Relaxed structures: SiO2

In SiO2, every Si atom was replaced by Ge or Sn. Each began in the structure of SiO2, and the atoms and the lattice relaxed within its symmetry.

SiO2 (Ima2), relaxed in HSE06 (our DFT code):
{"group": "Ima2", "cell": {"a": 9.798, "b": 8.627, "c": 5.15}, "sites": [["O", "4a", 0, 0, 0.9492], ["O", "4b", 0.25, 0.6033, 0.482], ["O", "8c", 0.0567, 0.7201, 0.7829], ["Si", "8c", 0.091, 0.651, 0.4999]]}

SiO2 (Ima2), relaxed in r2SCAN (our DFT code):
{"group": "Ima2", "cell": {"a": 9.821, "b": 8.558, "c": 5.105}, "sites": [["O", "4a", 0, 0, 0.9386], ["O", "4b", 0.25, 0.6016, 0.4773], ["O", "8c", 0.0579, 0.7135, 0.7905], ["Si", "8c", 0.0916, 0.6504, 0.5]]}

SiO2 (Ima2), relaxed in r2SCAN+D3(BJ) (our DFT code):
{"group": "Ima2", "cell": {"a": 9.865, "b": 8.456, "c": 5.052}, "sites": [["O", "4a", 0, 0, 0.9299], ["O", "4b", 0.25, 0.597, 0.4724], ["O", "8c", 0.0613, 0.7079, 0.7972], ["Si", "8c", 0.0932, 0.6492, 0.5001]]}

SiO2 (Ima2), relaxed in CAM-B3LYP (our DFT code):
{"group": "Ima2", "cell": {"a": 9.684, "b": 8.741, "c": 5.196}, "sites": [["O", "4a", 0, 0, 0.4643], ["O", "4b", 0.25, 0.111, 0.4886], ["O", "8c", 0.0514, 0.2295, 0.7722], ["Si", "8c", 0.0882, 0.1527, 0.4998]]}

GeO2 (Ima2), relaxed in N12 (VASP):
{"group": "Ima2", "cell": {"a": 10.766, "b": 8.528, "c": 5.195}, "sites": [["Ge", "8c", 0.1018, 0.6423, 0.5012], ["O", "4a", 0, 0, 0.9013], ["O", "4b", 0.25, 0.5686, 0.4483], ["O", "8c", 0.0784, 0.688, 0.8224]]}

GeO2 (Ima2), relaxed in r2SCAN+D3(BJ) (our DFT code):
{"group": "Ima2", "cell": {"a": 10.937, "b": 8.204, "c": 5.038}, "sites": [["Ge", "8c", 0.1067, 0.6372, 0.5012], ["O", "4a", 0, 0, 0.8838], ["O", "4b", 0.25, 0.5531, 0.4319], ["O", "8c", 0.0888, 0.6753, 0.8395]]}

GeO2 (Ima2), relaxed in CAM-B3LYP (our DFT code):
{"group": "Ima2", "cell": {"a": 10.783, "b": 8.583, "c": 5.208}, "sites": [["Ge", "8c", 0.1011, 0.6427, 0.5012], ["O", "4a", 0, 0, 0.9019], ["O", "4b", 0.25, 0.5718, 0.4494], ["O", "8c", 0.0775, 0.689, 0.8216]]}

SnO2 (Ima2), relaxed in HSE06 (our DFT code):
{"group": "Ima2", "cell": {"a": 12.091, "b": 9.538, "c": 5.756}, "sites": [["O", "4a", 0, 0, 0.9006], ["O", "4b", 0.25, 0.5699, 0.4451], ["O", "8c", 0.0812, 0.6882, 0.8245], ["Sn", "8c", 0.1024, 0.6409, 0.5012]]}

SnO2 (Ima2), relaxed in PBEsol (our DFT code) (doubtful: it relaxed to a cell whose proportions differ from the given one's by over 8%):
{"group": "Ima2", "cell": {"a": 12.295, "b": 9.258, "c": 5.382}, "sites": [["O", "4a", 0, 0, 0.8731], ["O", "4b", 0.25, 0.547, 0.4213], ["O", "8c", 0.0942, 0.6743, 0.8529], ["Sn", "8c", 0.1086, 0.6324, 0.4983]]}

SnO2 (Ima2), relaxed in r2SCAN (our DFT code):
{"group": "Ima2", "cell": {"a": 12.281, "b": 9.328, "c": 5.482}, "sites": [["O", "4a", 0, 0, 0.8839], ["O", "4b", 0.25, 0.5543, 0.4272], ["O", "8c", 0.0917, 0.6783, 0.844], ["Sn", "8c", 0.1073, 0.6345, 0.4988]]}

SnO2 (Ima2), relaxed in N12 (VASP):
{"group": "Ima2", "cell": {"a": 12.086, "b": 9.512, "c": 5.77}, "sites": [["O", "4a", 0, 0, 0.9005], ["O", "4b", 0.25, 0.5674, 0.4448], ["O", "8c", 0.0816, 0.6879, 0.8244], ["Sn", "8c", 0.1028, 0.6408, 0.5014]]}

SnO2 (Ima2), relaxed in CAM-B3LYP (our DFT code):
{"group": "Ima2", "cell": {"a": 11.998, "b": 9.717, "c": 5.857}, "sites": [["O", "4a", 0, 0, 0.9108], ["O", "4b", 0.25, 0.5789, 0.4535], ["O", "8c", 0.0757, 0.695, 0.815], ["Sn", "8c", 0.0997, 0.6436, 0.5013]]}
